Relaxed structures: Sc4SeS5

One point defect at a time was put into a sheet of Sc4SeS5: S vacancy (site 1 of 5); S vacancy (site 3 of 5). The perfect cell has 30 atoms. Its lattice was held, and the atoms relaxed.

A neutral S vacancy (site 1 of 5) in a sheet of Sc4SeS5, 30-atom cell, relaxed in PBE:
29
Lattice="-5.3008 6.939 0 -5.3008 -6.939 0 0 0 19.7147" pbc="T T F"
S -6.927 -3.194 6.721
S -5.442 3.745 6.721
Se -5.271 0.484 7.054
Se -1.797 0.484 7.054
Se -8.835 0.704 7.15
Sc -7.065 -1.175 8.027
Sc -3.534 2.49 8.026
Sc -5.304 5.764 8.027
Sc -3.534 -1.205 8.063
Sc -5.372 -4.473 8.257
Sc -6.997 2.466 8.257
S -8.835 -2.158 9.57
S -5.289 -2.107 9.602
S -1.779 -2.107 9.602
S -5.288 2.069 10.114
S -1.78 2.069 10.114
S -8.835 2.184 10.195
Sc -5.292 -5.767 11.738
Sc -7.073 -2.464 11.691
Sc -3.534 1.134 11.734
Sc -7.077 1.172 11.738
Sc -5.296 4.475 11.691
Sc -3.534 -2.476 11.755
S -8.835 -0.534 12.42
S -5.309 -0.519 12.465
S -1.758 -0.519 12.465
S -5.324 -3.736 13.037
S -7.044 3.202 13.037
S -3.534 3.187 12.997

A neutral S vacancy (site 3 of 5) in a sheet of Sc4SeS5, 30-atom cell, relaxed in PBE:
29
Lattice="-5.3008 6.939 0 -5.3008 -6.939 0 0 0 19.7147" pbc="T T F"
S -3.534 -3.373 6.585
S -7.14 -2.953 6.717
S -5.228 3.986 6.717
Se -5.398 0.526 6.985
Se -1.669 0.526 6.985
Sc -3.534 -1.259 7.821
Sc -5.459 -4.288 7.949
Sc -6.909 2.651 7.949
Sc -3.534 2.547 8.002
Sc -7.043 -1.114 8.288
Sc -5.326 5.824 8.288
Se -8.835 0.993 9.176
S -5.188 -2.218 9.564
S -1.88 -2.218 9.564
S -8.835 -2.296 9.652
S -5.3 2.073 10.031
S -1.768 2.073 10.031
Sc -5.31 -5.926 11.55
Sc -7.086 -2.561 11.644
Sc -7.059 1.013 11.55
Sc -5.282 4.378 11.644
Sc -3.534 -2.326 11.727
Sc -3.534 1.155 11.655
S -8.835 -0.575 12.367
S -5.308 -0.529 12.424
S -1.76 -0.529 12.424
S -5.212 -3.875 12.805
S -7.157 3.064 12.805
S -3.534 3.119 13.018
